Crystal record: Hf4NbN5 (I4/mmm)

The starting structure is that of HfN (Fm-3m), with 1/5 of the Hf replaced by Nb in one ordered arrangement.

Method
PBEsol: plane-wave DFT (Quantum ESPRESSO), gave the structure
PET-OMat-S: machine-learned potential, relaxed for itself

Computing times, on virtual CPUs of a shared server
Method | k-points | One run
PBEsol (Quantum ESPRESSO) | 9×9×9 | 2.1 min on 8 CPUs
PET-OMat-S | n/a | under 1 s on 1 CPU
One run is the wall time to compute the 10-atom cell from scratch, at fixed geometry with those k-points, plus any analysis of its bands, orbitals and charges, which differs between methods.

A machine-learned potential finds that this structure, once disturbed, distorts and gains at least 5 meV per atom. The density of states is a broadened average over interpolated bands, and can be 20% or more from the value at the Fermi level itself.

Structure
The crystal is tetragonal (I4/mmm). Its primitive cell in JSON:
{"lattice_angstrom": [[0.0, -3.16, 0.0], [-3.16, 0.0, 0.0], [1.58, -1.58, -11.2188]], "species": ["N", "N", "N", "N", "N", "Nb", "Hf", "Hf", "Hf", "Hf"], "fractional": [[0.6006, 0.3994, 0.7987], [0.0, 0.0, 0.0], [0.3994, 0.6006, 0.2013], [0.8018, 0.1982, 0.3963], [0.1982, 0.8018, 0.6037], [0.5, 0.5, 0.0], [0.7008, 0.2992, 0.5983], [0.0972, 0.9028, 0.8056], [0.9028, 0.0972, 0.1944], [0.2992, 0.7008, 0.4017]]}

Stability
At 0 K, PET-OMat-S finds it unstable, with imaginary vibration in a supercell of 40 atoms (down to 140i cm⁻¹).

Properties
Property | PBEsol | PET-OMat-S
Formation energy (eV/atom) | −1.810 | −1.646
Volume per atom (Å³) | 11.20 | 11.55
Bulk modulus (GPa) | n/a | 261
Density of states at E_F (states/eV per atom) | 0.33 | n/a

It has no band gap in PBEsol, and the states at the Fermi level are mainly Hf d and Nb d.